Crystal record: Ca2Au4AgSn3 (P-4m2)

This crystal was built from Sr2Au4AgSn3 (P-4m2) by replacing Sr by Ca.

Method
Our DFT code relaxed the cell in PBEsol, with our DFT code's soft PAW datasets, plane waves to 420 eV, Gaussian smearing of 0.1 eV. A copy was also relaxed with the hybrid HSE06 (our DFT code), the machine-learned potential PET-OMat-S and r2SCAN (VASP).

Computing times, on virtual CPUs of a shared AMD EPYC server
Method | k-points | One run
PBEsol (our DFT code) | 7×7×3 | 57 s on 1 CPU
r2SCAN-L (VASP) | 7×7×3 | not given
r2SCAN (VASP) | 7×7×3 | not given
HSE06 (our DFT code) | 7×7×3 | 95 s on 8 CPUs
PET-OMat-S | n/a | under 1 s on 1 CPU
One run is the wall time to compute the 10-atom cell from scratch, at fixed geometry with those k-points, plus any analysis of its bands, orbitals and charges, which differs between methods.

HSE06 tends to make a metal's bands too wide and its moments too large, so a GGA is often nearer to measurement. The density of states is a broadened average over interpolated bands, and can be 20% or more from the value at the Fermi level itself.

Properties
Formation energy (eV/atom): PBEsol gives −0.467, HSE06 gives −0.444, PET-OMat-S gives −0.463, r2SCAN gives −0.476
Volume per atom (Å³): PBEsol gives 22.85, HSE06 gives 23.71, PET-OMat-S gives 24.27, r2SCAN gives 23.55
Density of states at E_F (states/eV per atom): PBEsol gives 0.45, HSE06 gives 0.35, r2SCAN gives 0.39

It has no band gap in PBEsol. It has none in HSE06 either.

Stability
At 0 K, PET-OMat-S finds it unstable, with imaginary vibration at the zone centre (down to 27i cm⁻¹).

Structure
The crystal is tetragonal (P-4m2). Its primitive cell in fractional coordinates:
a, b, c = 4.401, 4.401, 11.794 Å; α, β, γ = 90°, 90°, 90°
Ca 0 0.5 0.2469
Ca 0.5 0 0.7531
Ag 0 0 0
Sn 0.5 0.5 0
Sn 0 0.5 0.6355
Sn 0.5 0 0.3645
Au 0.5 0.5 0.5
Au 0 0 0.5
Au 0 0.5 0.8569
Au 0.5 0 0.1431